Ti2VRh (P4/mmm)

Ti2VRh was derived from Ta2VRh (P4/mmm) by replacing Ta by Ti.

How was it computed?
The geometry is from r2SCAN (our DFT code, 500 eV cutoff) under symmetry constraints. Single-point runs followed with RPA@r2SCAN (VASP). Values from the hybrid HSE06 (our DFT code) and PBEsol (our DFT code) follow a separate relaxation.

Computing times, on virtual CPUs of a shared AMD EPYC server
Method | k-points | One run
r2SCAN (our DFT code) | 12×12×6 | 35 s on 1 CPU
PBEsol (our DFT code) | 12×12×6 | 30 s on 1 CPU
rSCAN (VASP) | 12×12×6 | not given
HSE06 (our DFT code) | 10×10×5 | 45 s on 2 CPUs
RPA@r2SCAN (VASP) | n/a | not given
One run is the wall time to compute the 4-atom cell from scratch, at fixed geometry with those k-points, plus any analysis of its bands, orbitals and charges, which differs between methods. The RPA's time for a cell covers about twenty starts of its program, on the primitive cell and several k-meshes, which count as one run.

The RPA's numerical error is about 5 meV per atom in a crystal with a clear gap and 15 in one without, or at times three times that, so it doesn't resolve smaller differences. HSE06 tends to make a metal's bands too wide and its moments too large, so a GGA is often nearer to measurement. The density of states is a broadened average over interpolated bands, and can be 20% or more from the value at the Fermi level itself.

Where are the atoms?
{"space_group": "P4/mmm (No. 123)", "abc_angstrom": [3.046, 3.046, 6.351], "angles": [90, 90, 90], "sites": [["V", "1c", 0.5, 0.5, 0], ["Rh", "1d", 0.5, 0.5, 0.5], ["Ti", "2g", 0, 0, 0.2494]]}

What does the calculation predict?
Property | Method and value
Formation energy (eV/atom) | r2SCAN gives −0.482, HSE06 gives −0.542, PBEsol gives −0.453, RPA@r2SCAN gives −0.437
Volume per atom (Å³) | r2SCAN gives 14.73, HSE06 gives 14.59, PBEsol gives 14.38
Bulk modulus (GPa) | HSE06 gives 188, PBEsol gives 181
Density of states at E_F (states/eV per atom) | r2SCAN gives 0.94, HSE06 gives 0.65, PBEsol gives 1.01
Shear modulus (GPa) | HSE06 gives 79, PBEsol gives 72
Debye temperature from elasticity (K) | HSE06 gives 455, PBEsol gives 434

It has no band gap in r2SCAN, and the states at the Fermi level are mainly Ti d and V d. It has none in HSE06 either.

What is known of its stability?
At 0 K, r2SCAN finds no imaginary vibration at the zone centre.